La3PTe2 (I4/mmm)

This crystal was built from LaTe (Fm-3m) by replacing 33.3% of the Te by S in an ordered pattern, then replacing S by P.

r2SCAN: meta-GGA DFT, gave the structure
MACE-MPA-0: machine-learned potential, relaxed for itself

Computing times, on virtual CPUs of a shared Intel Xeon (Granite Rapids) server
Method | k-points | One run
r2SCAN | 6×6×6 | 95 s on 1 CPU
r2SCAN+D4 | 6×6×6 | 40 s on 1 CPU
MACE-MPA-0 | n/a | under 1 s on 1 CPU
One run is the wall time to compute the 6-atom cell from scratch, at fixed geometry with those k-points, plus any analysis of its bands, orbitals and charges, which differs between methods.

The density of states is a broadened average over interpolated bands, and can be 20% or more from the value at the Fermi level itself. The formation energy's elemental references include orthorhombic P.

data_La3PTe2
_symmetry_space_group_name_H-M 'I4/mmm'
_symmetry_Int_Tables_number 139
_cell_length_a 4.485
_cell_length_b 4.485
_cell_length_c 19.176
_cell_angle_alpha 90
_cell_angle_beta 90
_cell_angle_gamma 90
loop_
_atom_site_label
_atom_site_fract_x
_atom_site_fract_y
_atom_site_fract_z
P1 0 0 0.5
Te1 0 0 0.1714
La1 0 0 0.3495
La2 0 0 0

At 0 K, r2SCAN finds no imaginary vibration at the zone centre.

Formation energy (eV/atom): r2SCAN gives −1.852, MACE-MPA-0 gives −1.631
Volume per atom (Å³): r2SCAN gives 32.14, MACE-MPA-0 gives 31.77
Bulk modulus (GPa): r2SCAN gives 61, MACE-MPA-0 gives 56
Density of states at E_F (states/eV per atom): r2SCAN gives 0.39
Shear modulus (GPa): r2SCAN gives 32, MACE-MPA-0 gives 31
Highest phonon at Γ (cm⁻¹): r2SCAN gives 271, MACE-MPA-0 gives 253

It has no band gap in r2SCAN, and the states at the Fermi level are mainly La d.